Relaxed structures: YPd2Sn

Films of YPd2Sn with (10-10) faces were cut to different thicknesses. Each has the bulk's composition, and bare surfaces. Indices refer to the conventional cell of the ordered crystal (P63/mmc). The in-plane lattice was held at the bulk's, and all atoms relaxed.

YPd2Sn (P63/mmc), relaxed in r2SCAN+SOC:
{"group": "P6_3/mmc", "cell": {"a": 4.558, "c": 8.952}, "sites": [["Pd", "4f", "1/3", "2/3", 0.5842], ["Sn", "2a", 0, 0, 0], ["Y", "2c", "1/3", "2/3", 0.25]]}

The (10-10) surface of YPd2Sn (P63/mmc), 3.9 Å film, relaxed in r2SCAN:
8
Lattice="4.5595 0 0 0 8.9496 0 0 0 15.6157" pbc="T T F"
Pd 0 5.29 6.531
Pd 0 8.134 6.531
Y 0 2.237 6.831
Sn 2.28 0 7.808
Sn 2.28 4.475 7.808
Y 0 6.712 8.785
Pd 0 0.815 9.085
Pd 0 3.659 9.085

The (10-10) surface of YPd2Sn (P63/mmc), 3.9 Å film, relaxed in PBEsol:
8
Lattice="4.5305 0 0 0 8.8344 0 0 0 15.6157" pbc="T T F"
Pd 0 5.239 6.562
Pd 0 8.013 6.562
Y 0 2.209 6.793
Sn 2.265 0 7.808
Sn 2.265 4.417 7.808
Y 0 6.626 8.823
Pd 0 0.822 9.054
Pd 0 3.596 9.054

The (10-10) surface of YPd2Sn (P63/mmc), 3.9 Å film, relaxed in r2SCAN+SOC:
8
Lattice="4.5579 0 0 0 8.9519 0 0 0 15.6157" pbc="T T F"
Pd 0 5.292 6.533
Pd 0 8.135 6.533
Y 0 2.238 6.83
Sn 2.279 0 7.808
Sn 2.279 4.476 7.808
Y 0 6.714 8.786
Pd 0 0.816 9.082
Pd 0 3.659 9.082

The (10-10) surface of YPd2Sn (P63/mmc), 7.8 Å film, relaxed in r2SCAN:
16
Lattice="4.5595 0 0 0 8.9496 0 0 0 19.5392" pbc="T T F"
Pd 0 5.316 6.661
Pd 0 8.108 6.661
Y 0 2.237 6.846
Sn 2.28 0.034 7.658
Sn 2.28 4.441 7.658
Pd 0 0.732 9.211
Pd 0 3.742 9.211
Y 0 6.712 9.154
Pd 2.28 5.207 10.328
Pd 2.28 8.217 10.328
Y 2.28 2.237 10.385
Sn 0 4.508 11.882
Sn 0 8.916 11.882
Y 2.28 6.712 12.693
Pd 2.28 0.841 12.878
Pd 2.28 3.634 12.878

The (10-10) surface of YPd2Sn (P63/mmc), 7.8 Å film, relaxed in PBEsol:
16
Lattice="4.5305 0 0 0 8.8344 0 0 0 19.5392" pbc="T T F"
Pd 0 5.25 6.689
Pd 0 8.001 6.689
Y 0 2.209 6.84
Sn 2.265 0.021 7.688
Sn 2.265 4.397 7.688
Pd 0 0.734 9.199
Pd 0 3.684 9.199
Y 0 6.626 9.165
Pd 2.265 5.151 10.34
Pd 2.265 8.101 10.34
Y 2.265 2.209 10.374
Sn 0 4.438 11.851
Sn 0 8.814 11.851
Y 2.265 6.626 12.699
Pd 2.265 0.833 12.85
Pd 2.265 3.584 12.85

The (10-10) surface of YPd2Sn (P63/mmc), 7.8 Å film, relaxed in r2SCAN+SOC:
16
Lattice="4.5579 0 0 0 8.9519 0 0 0 19.5392" pbc="T T F"
Pd 0 5.317 6.66
Pd 0 8.111 6.66
Y 0 2.238 6.848
Sn 2.279 0.032 7.657
Sn 2.279 4.444 7.657
Pd 0 0.732 9.211
Pd 0 3.744 9.211
Y 0 6.714 9.154
Pd 2.279 5.208 10.328
Pd 2.279 8.22 10.328
Y 2.279 2.238 10.385
Sn 0 4.508 11.883
Sn 0 8.919 11.883
Y 2.279 6.714 12.691
Pd 2.279 0.841 12.879
Pd 2.279 3.635 12.879

The (10-10) surface of YPd2Sn (P63/mmc), 11.8 Å film, relaxed in r2SCAN:
24
Lattice="4.5595 0 0 0 8.9496 0 0 0 23.4627" pbc="T T F"
Pd 0 5.317 6.631
Pd 0 8.108 6.631
Y 0 2.237 6.812
Sn 2.28 4.5 7.676
Sn 2.28 8.925 7.676
Pd 0 0.765 9.144
Pd 0 3.71 9.144
Y 0 6.712 9.121
Y 2.28 2.237 10.422
Pd 2.28 5.199 10.375
Pd 2.28 8.225 10.375
Sn 0 0 11.731
Sn 0 4.475 11.731
Y 2.28 6.712 13.041
Pd 2.28 0.725 13.087
Pd 2.28 3.75 13.087
Y 0 2.237 14.342
Pd 0 5.24 14.319
Pd 0 8.184 14.319
Sn 2.28 0.025 15.787
Sn 2.28 4.45 15.787
Y 0 6.712 16.65
Pd 0 0.842 16.832
Pd 0 3.633 16.832

The (10-10) surface of YPd2Sn (P63/mmc), 11.8 Å film, relaxed in PBEsol:
24
Lattice="4.5305 0 0 0 8.8344 0 0 0 23.4627" pbc="T T F"
Pd 0 5.247 6.663
Pd 0 8.005 6.663
Y 0 2.209 6.831
Sn 2.265 4.464 7.711
Sn 2.265 8.787 7.711
Y 0 6.626 9.14
Pd 0 0.76 9.155
Pd 0 3.657 9.155
Y 2.265 2.209 10.428
Pd 2.265 5.139 10.39
Pd 2.265 8.113 10.39
Sn 0 0 11.731
Sn 0 4.417 11.731
Y 2.265 6.626 13.034
Pd 2.265 0.722 13.073
Pd 2.265 3.695 13.073
Y 0 2.209 14.323
Pd 0 5.178 14.308
Pd 0 8.074 14.308
Sn 2.265 0.047 15.752
Sn 2.265 4.37 15.752
Y 0 6.626 16.631
Pd 0 0.83 16.799
Pd 0 3.587 16.799

The (10-10) surface of YPd2Sn (P63/mmc), 11.8 Å film, relaxed in r2SCAN+SOC:
24
Lattice="4.5579 0 0 0 8.9519 0 0 0 23.4627" pbc="T T F"
Pd 0 5.318 6.633
Pd 0 8.11 6.633
Y 0 2.238 6.811
Sn 2.279 4.499 7.677
Sn 2.279 8.929 7.677
Pd 0 0.765 9.143
Pd 0 3.711 9.143
Y 0 6.714 9.123
Y 2.279 2.238 10.423
Pd 2.279 5.201 10.376
Pd 2.279 8.227 10.376
Sn 0 0 11.731
Sn 0 4.476 11.731
Y 2.279 6.714 13.04
Pd 2.279 0.725 13.087
Pd 2.279 3.751 13.087
Y 0 2.238 14.34
Pd 0 5.241 14.319
Pd 0 8.187 14.319
Sn 2.279 0.023 15.786
Sn 2.279 4.453 15.786
Y 0 6.714 16.651
Pd 0 0.842 16.829
Pd 0 3.634 16.829
